Relaxed structures: HfSSe

In a sheet of HfSSe, every Hf atom was replaced by Zr or Sn. Each began in the structure of HfSSe, and the atoms and the in-plane lattice relaxed within its symmetry.

A sheet of ZrSSe, relaxed in PBE (VASP):
6
Lattice="3.7421 0 0 0 6.4711 0 0 0 16.2619" pbc="T T F"
Se 1.871 1.072 6.505
S 0 4.319 6.723
Zr 0 0 8.131
Zr 1.871 3.236 8.131
S 0 2.152 9.539
Se 1.871 5.399 9.756

A sheet of SnSSe, relaxed in PBE (VASP):
6
Lattice="3.7882 0 0 0 6.5433 0 0 0 16.2245" pbc="T T F"
Se 1.894 1.086 6.484
S 0 4.37 6.667
Sn 0 0 8.112
Sn 1.894 3.272 8.112
S 0 2.173 9.558
Se 1.894 5.457 9.741
